Relaxed structures: Cr2Al

In Cr2Al, one Al atom in 9 was replaced by Zn, Ge or Cd. All runs used one cell of 27 atoms, in which the atoms and the lattice relaxed.

Cr2Al (I4/mmm), relaxed in vdW-DF3-opt2 (Quantum ESPRESSO):
{"group": "I4/mmm", "cell": {"a": 2.935, "c": 8.601}, "sites": [["Al", "2a", 0, 0, 0], ["Cr", "4e", 0, 0, 0.3154]]}

Zn substituting for Al in Cr2Al (I4/mmm), 1 in 9, relaxed in r2SCAN (our DFT code):
{"group": "I4/mmm", "cell": {"a": 8.793, "c": 8.621}, "sites": [["Al", "8h", 0.1665, 0.1665, 0.5], ["Al", "8i", 0, 0.3337, 0], ["Cr", "4e", 0, 0, 0.3147], ["Cr", "16m", 0.1667, 0.1667, 0.1853], ["Cr", "16n", 0, 0.3326, 0.315], ["Zn", "2a", 0, 0, 0]]}

Zn substituting for Al in Cr2Al (I4/mmm), 1 in 9, relaxed in PBEsol (our DFT code):
{"group": "I4/mmm", "cell": {"a": 8.772, "c": 8.557}, "sites": [["Al", "8h", 0.1664, 0.1664, 0.5], ["Al", "8i", 0, 0.3335, 0], ["Cr", "4e", 0, 0, 0.3143], ["Cr", "16m", 0.1667, 0.1667, 0.1851], ["Cr", "16n", 0, 0.3327, 0.315], ["Zn", "2a", 0, 0, 0]]}

Zn substituting for Al in Cr2Al (I4/mmm), 1 in 9, relaxed in vdW-DF3-opt2 (Quantum ESPRESSO):
{"group": "I4/mmm", "cell": {"a": 8.81, "c": 8.583}, "sites": [["Al", "8h", 0.1665, 0.1665, 0.5], ["Al", "8i", 0, 0.3337, 0], ["Cr", "4e", 0, 0, 0.3147], ["Cr", "16m", 0.1668, 0.1668, 0.185], ["Cr", "16n", 0, 0.3327, 0.3151], ["Zn", "2a", 0, 0, 0]]}

Zn substituting for Al in Cr2Al (I4/mmm), 1 in 9, relaxed in r2SCAN+rVV10 (our DFT code):
{"group": "I4/mmm", "cell": {"a": 8.777, "c": 8.595}, "sites": [["Al", "8h", 0.1664, 0.1664, 0.5], ["Al", "8i", 0, 0.3337, 0], ["Cr", "4e", 0, 0, 0.3147], ["Cr", "16m", 0.1667, 0.1667, 0.185], ["Cr", "16n", 0, 0.3326, 0.3151], ["Zn", "2a", 0, 0, 0]]}

Zn substituting for Al in Cr2Al (I4/mmm), 1 in 9, relaxed in HSE06 (our DFT code):
{"group": "I4/mmm", "cell": {"a": 8.711, "c": 8.695}, "sites": [["Al", "8h", 0.1666, 0.1666, 0.5], ["Al", "8i", 0, 0.3331, 0], ["Cr", "4e", 0, 0, 0.3144], ["Cr", "16m", 0.167, 0.167, 0.1876], ["Cr", "16n", 0, 0.3326, 0.3138], ["Zn", "2a", 0, 0, 0]]}

Ge substituting for Al in Cr2Al (I4/mmm), 1 in 9, relaxed in r2SCAN (our DFT code):
{"group": "I4/mmm", "cell": {"a": 8.789, "c": 8.596}, "sites": [["Al", "8h", 0.166, 0.166, 0.5], ["Al", "8i", 0, 0.3379, 0], ["Cr", "4e", 0, 0, 0.3137], ["Cr", "16m", 0.166, 0.166, 0.1817], ["Cr", "16n", 0, 0.3326, 0.3147], ["Ge", "2a", 0, 0, 0]]}

Ge substituting for Al in Cr2Al (I4/mmm), 1 in 9, relaxed in PBEsol (our DFT code):
{"group": "I4/mmm", "cell": {"a": 8.771, "c": 8.53}, "sites": [["Al", "8h", 0.1661, 0.1661, 0.5], ["Al", "8i", 0, 0.3377, 0], ["Cr", "4e", 0, 0, 0.314], ["Cr", "16m", 0.166, 0.166, 0.1816], ["Cr", "16n", 0, 0.3326, 0.3148], ["Ge", "2a", 0, 0, 0]]}

Ge substituting for Al in Cr2Al (I4/mmm), 1 in 9, relaxed in vdW-DF3-opt2 (Quantum ESPRESSO):
{"group": "I4/mmm", "cell": {"a": 8.808, "c": 8.559}, "sites": [["Al", "8h", 0.1661, 0.1661, 0.5], ["Al", "8i", 0, 0.3381, 0], ["Cr", "4e", 0, 0, 0.3142], ["Cr", "16m", 0.166, 0.166, 0.1815], ["Cr", "16n", 0, 0.3325, 0.3149], ["Ge", "2a", 0, 0, 0]]}

Ge substituting for Al in Cr2Al (I4/mmm), 1 in 9, relaxed in r2SCAN+rVV10 (our DFT code):
{"group": "I4/mmm", "cell": {"a": 8.774, "c": 8.572}, "sites": [["Al", "8h", 0.166, 0.166, 0.5], ["Al", "8i", 0, 0.3378, 0], ["Cr", "4e", 0, 0, 0.3137], ["Cr", "16m", 0.166, 0.166, 0.1816], ["Cr", "16n", 0, 0.3326, 0.3148], ["Ge", "2a", 0, 0, 0]]}

Ge substituting for Al in Cr2Al (I4/mmm), 1 in 9, relaxed in HSE06 (our DFT code):
{"group": "I4/mmm", "cell": {"a": 8.705, "c": 8.652}, "sites": [["Al", "8h", 0.1662, 0.1662, 0.5], ["Al", "8i", 0, 0.3374, 0], ["Cr", "4e", 0, 0, 0.3123], ["Cr", "16m", 0.1659, 0.1659, 0.1833], ["Cr", "16n", 0, 0.3327, 0.3136], ["Ge", "2a", 0, 0, 0]]}

Cd substituting for Al in Cr2Al (I4/mmm), 1 in 9, relaxed in r2SCAN (our DFT code):
{"group": "I4/mmm", "cell": {"a": 8.822, "c": 8.719}, "sites": [["Al", "8h", 0.167, 0.167, 0.5], ["Al", "8i", 0, 0.3351, 0], ["Cd", "2a", 0, 0, 0], ["Cr", "4e", 0, 0, 0.321], ["Cr", "16m", 0.169, 0.169, 0.1898], ["Cr", "16n", 0, 0.3334, 0.3156]]}

Cd substituting for Al in Cr2Al (I4/mmm), 1 in 9, relaxed in PBEsol (our DFT code):
{"group": "I4/mmm", "cell": {"a": 8.799, "c": 8.654}, "sites": [["Al", "8h", 0.1671, 0.1671, 0.5], ["Al", "8i", 0, 0.3346, 0], ["Cd", "2a", 0, 0, 0], ["Cr", "4e", 0, 0, 0.321], ["Cr", "16m", 0.169, 0.169, 0.1897], ["Cr", "16n", 0, 0.3335, 0.3158]]}

Cd substituting for Al in Cr2Al (I4/mmm), 1 in 9, relaxed in vdW-DF3-opt2 (Quantum ESPRESSO):
{"group": "I4/mmm", "cell": {"a": 8.84, "c": 8.683}, "sites": [["Al", "8h", 0.1672, 0.1672, 0.5], ["Al", "8i", 0, 0.3348, 0], ["Cd", "2a", 0, 0, 0], ["Cr", "4e", 0, 0, 0.3218], ["Cr", "16m", 0.1691, 0.1691, 0.1898], ["Cr", "16n", 0, 0.3336, 0.316]]}

Cd substituting for Al in Cr2Al (I4/mmm), 1 in 9, relaxed in r2SCAN+rVV10 (our DFT code):
{"group": "I4/mmm", "cell": {"a": 8.806, "c": 8.692}, "sites": [["Al", "8h", 0.167, 0.167, 0.5], ["Al", "8i", 0, 0.3351, 0], ["Cd", "2a", 0, 0, 0], ["Cr", "4e", 0, 0, 0.3211], ["Cr", "16m", 0.169, 0.169, 0.1895], ["Cr", "16n", 0, 0.3334, 0.3157]]}

Cd substituting for Al in Cr2Al (I4/mmm), 1 in 9, relaxed in HSE06 (our DFT code):
{"group": "I4/mmm", "cell": {"a": 8.741, "c": 8.785}, "sites": [["Al", "8h", 0.1663, 0.1663, 0.5], ["Al", "8i", 0, 0.3351, 0], ["Cd", "2a", 0, 0, 0], ["Cr", "4e", 0, 0, 0.3191], ["Cr", "16m", 0.1692, 0.1692, 0.1911], ["Cr", "16n", 0, 0.3331, 0.3143]]}
